Relaxed structures: W2Mo2S5Se3

Biaxial strain was applied to W2Mo2S5Se3 in the (0001) plane. Positive strain is tensile. The atoms and the rest of the lattice relaxed, so that the only stress is the imposed one.

W2Mo2S5Se3 (P3m1), +1.2% biaxial strain in the (0001) plane, relaxed in r2SCAN+D3(BJ):
{"group": "P3m1", "cell": {"a": 3.254, "c": 25.158}, "sites": [["Mo", "1a", 0, 0, 0.3797], ["Mo", "1b", "1/3", "2/3", 0.6211], ["S", "1a", 0, 0, 0.1879], ["S", "1a", 0, 0, 0.5609], ["S", "1b", "1/3", "2/3", 0.4399], ["S", "1b", "1/3", "2/3", 0.8131], ["S", "1b", "1/3", "2/3", 0.935], ["Se", "1a", 0, 0, 0.0603], ["Se", "1a", 0, 0, 0.6879], ["Se", "1b", "1/3", "2/3", 0.3128], ["W", "1a", 0, 0, 0.8741], ["W", "1b", "1/3", "2/3", 0.1274]]}

W2Mo2S5Se3 (P3m1), +1.2% biaxial strain in the (0001) plane, relaxed in rVV10:
{"group": "P3m1", "cell": {"a": 3.304, "c": 25.306}, "sites": [["Mo", "1a", 0, 0, 0.38], ["Mo", "1b", "1/3", "2/3", 0.6209], ["S", "1a", 0, 0, 0.1884], ["S", "1a", 0, 0, 0.5603], ["S", "1b", "1/3", "2/3", 0.4406], ["S", "1b", "1/3", "2/3", 0.8126], ["S", "1b", "1/3", "2/3", 0.9355], ["Se", "1a", 0, 0, 0.0594], ["Se", "1a", 0, 0, 0.6887], ["Se", "1b", "1/3", "2/3", 0.3121], ["W", "1a", 0, 0, 0.8741], ["W", "1b", "1/3", "2/3", 0.1275]]}

W2Mo2S5Se3 (P3m1), +2.4% biaxial strain in the (0001) plane, relaxed in r2SCAN+D3(BJ):
{"group": "P3m1", "cell": {"a": 3.292, "c": 25.031}, "sites": [["Mo", "1a", 0, 0, 0.3798], ["Mo", "1b", "1/3", "2/3", 0.6209], ["S", "1a", 0, 0, 0.1877], ["S", "1a", 0, 0, 0.5609], ["S", "1b", "1/3", "2/3", 0.4398], ["S", "1b", "1/3", "2/3", 0.8133], ["S", "1b", "1/3", "2/3", 0.9347], ["Se", "1a", 0, 0, 0.0606], ["Se", "1a", 0, 0, 0.6876], ["Se", "1b", "1/3", "2/3", 0.3131], ["W", "1a", 0, 0, 0.874], ["W", "1b", "1/3", "2/3", 0.1275]]}

W2Mo2S5Se3 (P3m1), +2.4% biaxial strain in the (0001) plane, relaxed in rVV10:
{"group": "P3m1", "cell": {"a": 3.343, "c": 25.151}, "sites": [["Mo", "1a", 0, 0, 0.3801], ["Mo", "1b", "1/3", "2/3", 0.6207], ["S", "1a", 0, 0, 0.1883], ["S", "1a", 0, 0, 0.5603], ["S", "1b", "1/3", "2/3", 0.4405], ["S", "1b", "1/3", "2/3", 0.8128], ["S", "1b", "1/3", "2/3", 0.9353], ["Se", "1a", 0, 0, 0.0596], ["Se", "1a", 0, 0, 0.6884], ["Se", "1b", "1/3", "2/3", 0.3123], ["W", "1a", 0, 0, 0.874], ["W", "1b", "1/3", "2/3", 0.1276]]}

W2Mo2S5Se3 (P3m1), +3.6% biaxial strain in the (0001) plane, relaxed in r2SCAN+D3(BJ):
{"group": "P3m1", "cell": {"a": 3.331, "c": 24.902}, "sites": [["Mo", "1a", 0, 0, 0.38], ["Mo", "1b", "1/3", "2/3", 0.6207], ["S", "1a", 0, 0, 0.1876], ["S", "1a", 0, 0, 0.5609], ["S", "1b", "1/3", "2/3", 0.4397], ["S", "1b", "1/3", "2/3", 0.8135], ["S", "1b", "1/3", "2/3", 0.9345], ["Se", "1a", 0, 0, 0.0608], ["Se", "1a", 0, 0, 0.6873], ["Se", "1b", "1/3", "2/3", 0.3134], ["W", "1a", 0, 0, 0.874], ["W", "1b", "1/3", "2/3", 0.1276]]}

W2Mo2S5Se3 (P3m1), +3.6% biaxial strain in the (0001) plane, relaxed in rVV10:
{"group": "P3m1", "cell": {"a": 3.382, "c": 25.014}, "sites": [["Mo", "1a", 0, 0, 0.3801], ["Mo", "1b", "1/3", "2/3", 0.6207], ["S", "1a", 0, 0, 0.1882], ["S", "1a", 0, 0, 0.5604], ["S", "1b", "1/3", "2/3", 0.4404], ["S", "1b", "1/3", "2/3", 0.8129], ["S", "1b", "1/3", "2/3", 0.9351], ["Se", "1a", 0, 0, 0.0598], ["Se", "1a", 0, 0, 0.6883], ["Se", "1b", "1/3", "2/3", 0.3125], ["W", "1a", 0, 0, 0.874], ["W", "1b", "1/3", "2/3", 0.1276]]}

W2Mo2S5Se3 (P3m1), +3.6% biaxial strain in the (0001) plane, other dimensions held, relaxed in r2SCAN+D3(BJ):
{"group": "P3m1", "cell": {"a": 3.331, "c": 25.274}, "sites": [["Mo", "1a", 0, 0, 0.3799], ["Mo", "1b", "1/3", "2/3", 0.6207], ["S", "1a", 0, 0, 0.1868], ["S", "1a", 0, 0, 0.5617], ["S", "1b", "1/3", "2/3", 0.4389], ["S", "1b", "1/3", "2/3", 0.8143], ["S", "1b", "1/3", "2/3", 0.9337], ["Se", "1a", 0, 0, 0.0617], ["Se", "1a", 0, 0, 0.6863], ["Se", "1b", "1/3", "2/3", 0.3142], ["W", "1a", 0, 0, 0.874], ["W", "1b", "1/3", "2/3", 0.1276]]}

W2Mo2S5Se3 (P3m1), +3.6% biaxial strain in the (0001) plane, other dimensions held, relaxed in rVV10:
{"group": "P3m1", "cell": {"a": 3.382, "c": 25.45}, "sites": [["Mo", "1a", 0, 0, 0.3801], ["Mo", "1b", "1/3", "2/3", 0.6205], ["S", "1a", 0, 0, 0.1873], ["S", "1a", 0, 0, 0.5612], ["S", "1b", "1/3", "2/3", 0.4394], ["S", "1b", "1/3", "2/3", 0.8139], ["S", "1b", "1/3", "2/3", 0.9343], ["Se", "1a", 0, 0, 0.0608], ["Se", "1a", 0, 0, 0.6871], ["Se", "1b", "1/3", "2/3", 0.3135], ["W", "1a", 0, 0, 0.8741], ["W", "1b", "1/3", "2/3", 0.1276]]}
